Relaxed structures: FePd3

Hydrostatic pressure was applied to FePd3. The atoms and the lattice relaxed at each pressure.

FePd3 (Pm-3m), spin-polarized, relaxed in r2SCAN-L (VASP):
{"group": "Pm-3m", "cell": {"a": 3.883}, "sites": [["Fe", "1a", 0, 0, 0], ["Pd", "3c", 0, 0.5, 0.5]]}

FePd3 (Pm-3m), spin-polarized, relaxed in HSEsol (our DFT code):
{"group": "Pm-3m", "cell": {"a": 3.83}, "sites": [["Fe", "1a", 0, 0, 0], ["Pd", "3c", 0, 0.5, 0.5]]}

FePd3 (Pm-3m), at 2.5 GPa, spin-polarized, relaxed in r2SCAN (our DFT code):
{"group": "Pm-3m", "cell": {"a": 3.843}, "sites": [["Fe", "1a", 0, 0, 0], ["Pd", "3c", 0, 0.5, 0.5]]}

FePd3 (Pm-3m), at 2.5 GPa, spin-polarized, relaxed in PBEsol (our DFT code):
{"group": "Pm-3m", "cell": {"a": 3.811}, "sites": [["Fe", "1a", 0, 0, 0], ["Pd", "3c", 0, 0.5, 0.5]]}

FePd3 (Pm-3m), at 2.5 GPa, spin-polarized, relaxed in LDA (VASP):
{"group": "Pm-3m", "cell": {"a": 3.776}, "sites": [["Fe", "1a", 0, 0, 0], ["Pd", "3c", 0, 0.5, 0.5]]}

FePd3 (Pm-3m), at 2.5 GPa, spin-polarized, relaxed in r2SCAN-L (VASP):
{"group": "Pm-3m", "cell": {"a": 3.864}, "sites": [["Fe", "1a", 0, 0, 0], ["Pd", "3c", 0, 0.5, 0.5]]}

FePd3 (Pm-3m), at 2.5 GPa, spin-polarized, relaxed in HSE06 (our DFT code):
{"group": "Pm-3m", "cell": {"a": 3.853}, "sites": [["Fe", "1a", 0, 0, 0], ["Pd", "3c", 0, 0.5, 0.5]]}

FePd3 (Pm-3m), at 2.5 GPa, spin-polarized, relaxed in HSEsol (our DFT code):
{"group": "Pm-3m", "cell": {"a": 3.814}, "sites": [["Fe", "1a", 0, 0, 0], ["Pd", "3c", 0, 0.5, 0.5]]}

FePd3 (Pm-3m), at 5 GPa, spin-polarized, relaxed in r2SCAN (our DFT code):
{"group": "Pm-3m", "cell": {"a": 3.828}, "sites": [["Fe", "1a", 0, 0, 0], ["Pd", "3c", 0, 0.5, 0.5]]}

FePd3 (Pm-3m), at 5 GPa, spin-polarized, relaxed in PBEsol (our DFT code):
{"group": "Pm-3m", "cell": {"a": 3.797}, "sites": [["Fe", "1a", 0, 0, 0], ["Pd", "3c", 0, 0.5, 0.5]]}

FePd3 (Pm-3m), at 5 GPa, spin-polarized, relaxed in LDA (VASP):
{"group": "Pm-3m", "cell": {"a": 3.763}, "sites": [["Fe", "1a", 0, 0, 0], ["Pd", "3c", 0, 0.5, 0.5]]}

FePd3 (Pm-3m), at 5 GPa, spin-polarized, relaxed in r2SCAN-L (VASP):
{"group": "Pm-3m", "cell": {"a": 3.847}, "sites": [["Fe", "1a", 0, 0, 0], ["Pd", "3c", 0, 0.5, 0.5]]}

FePd3 (Pm-3m), at 5 GPa, spin-polarized, relaxed in HSE06 (our DFT code):
{"group": "Pm-3m", "cell": {"a": 3.837}, "sites": [["Fe", "1a", 0, 0, 0], ["Pd", "3c", 0, 0.5, 0.5]]}

FePd3 (Pm-3m), at 5 GPa, spin-polarized, relaxed in HSEsol (our DFT code):
{"group": "Pm-3m", "cell": {"a": 3.8}, "sites": [["Fe", "1a", 0, 0, 0], ["Pd", "3c", 0, 0.5, 0.5]]}

FePd3 (Pm-3m), at 7.5 GPa, spin-polarized, relaxed in r2SCAN (our DFT code):
{"group": "Pm-3m", "cell": {"a": 3.813}, "sites": [["Fe", "1a", 0, 0, 0], ["Pd", "3c", 0, 0.5, 0.5]]}

FePd3 (Pm-3m), at 7.5 GPa, spin-polarized, relaxed in PBEsol (our DFT code):
{"group": "Pm-3m", "cell": {"a": 3.783}, "sites": [["Fe", "1a", 0, 0, 0], ["Pd", "3c", 0, 0.5, 0.5]]}

FePd3 (Pm-3m), at 7.5 GPa, spin-polarized, relaxed in LDA (VASP):
{"group": "Pm-3m", "cell": {"a": 3.751}, "sites": [["Fe", "1a", 0, 0, 0], ["Pd", "3c", 0, 0.5, 0.5]]}

FePd3 (Pm-3m), at 7.5 GPa, spin-polarized, relaxed in r2SCAN-L (VASP):
{"group": "Pm-3m", "cell": {"a": 3.831}, "sites": [["Fe", "1a", 0, 0, 0], ["Pd", "3c", 0, 0.5, 0.5]]}

FePd3 (Pm-3m), at 7.5 GPa, spin-polarized, relaxed in HSE06 (our DFT code):
{"group": "Pm-3m", "cell": {"a": 3.821}, "sites": [["Fe", "1a", 0, 0, 0], ["Pd", "3c", 0, 0.5, 0.5]]}

FePd3 (Pm-3m), at 7.5 GPa, spin-polarized, relaxed in HSEsol (our DFT code):
{"group": "Pm-3m", "cell": {"a": 3.786}, "sites": [["Fe", "1a", 0, 0, 0], ["Pd", "3c", 0, 0.5, 0.5]]}
